Relaxed structures: La2S2Te

In La2S2Te at 2 GPa, every La atom was replaced by Y, Pr, Gd or Bi. Each began in the structure of La2S2Te, and the atoms and the lattice relaxed at 2 GPa within its symmetry.

La2S2Te (I4/mmm), at 2 GPa, relaxed in SCAN (VASP):
{"group": "I4/mmm", "cell": {"a": 4.55, "c": 14.078}, "sites": [["La", "4e", 0, 0, 0.3604], ["S", "4d", 0, 0.5, 0.25], ["Te", "2a", 0, 0, 0]]}

La2S2Te (I4/mmm), at 2 GPa, relaxed in PBE (CP2K):
{"group": "I4/mmm", "cell": {"a": 4.575, "c": 14.145}, "sites": [["La", "4e", 0, 0, 0.3606], ["S", "4d", 0, 0.5, 0.25], ["Te", "2a", 0, 0, 0]]}

Y2S2Te (I4/mmm), at 2 GPa, relaxed in PBEsol (VASP):
{"group": "I4/mmm", "cell": {"a": 4.344, "c": 13.244}, "sites": [["S", "4d", 0, 0.5, 0.25], ["Te", "2a", 0, 0, 0], ["Y", "4e", 0, 0, 0.3594]]}

Pr2S2Te (I4/mmm), at 2 GPa, spin-polarized, relaxed in PBEsol (VASP):
{"group": "I4/mmm", "cell": {"a": 4.355, "c": 13.444}, "sites": [["Pr", "4e", 0, 0, 0.3654], ["S", "4d", 0, 0.5, 0.25], ["Te", "2a", 0, 0, 0]]}

Gd2S2Te (I4/mmm), at 2 GPa, spin-polarized, relaxed in PBEsol (VASP):
{"group": "I4/mmm", "cell": {"a": 4.341, "c": 13.355}, "sites": [["Gd", "4e", 0, 0, 0.3618], ["S", "4d", 0, 0.5, 0.25], ["Te", "2a", 0, 0, 0]]}

Bi2S2Te (I4/mmm), at 2 GPa, relaxed in PBEsol (VASP):
{"group": "I4/mmm", "cell": {"a": 4.509, "c": 12.713}, "sites": [["Bi", "4e", 0, 0, 0.3671], ["S", "4d", 0, 0.5, 0.25], ["Te", "2a", 0, 0, 0]]}

Bi2S2Te (I4/mmm), at 2 GPa, relaxed in PBE+D3(BJ) (GPAW):
{"group": "I4/mmm", "cell": {"a": 4.51, "c": 12.73}, "sites": [["Bi", "4e", 0, 0, 0.3677], ["S", "4d", 0, 0.5, 0.25], ["Te", "2a", 0, 0, 0]]}

Bi2S2Te (I4/mmm), at 2 GPa, relaxed in SCAN (VASP):
{"group": "I4/mmm", "cell": {"a": 4.556, "c": 12.878}, "sites": [["Bi", "4e", 0, 0, 0.3655], ["S", "4d", 0, 0.5, 0.25], ["Te", "2a", 0, 0, 0]]}

Bi2S2Te (I4/mmm), at 2 GPa, relaxed in PBE (CP2K):
{"group": "I4/mmm", "cell": {"a": 4.614, "c": 13.008}, "sites": [["Bi", "4e", 0, 0, 0.3656], ["S", "4d", 0, 0.5, 0.25], ["Te", "2a", 0, 0, 0]]}
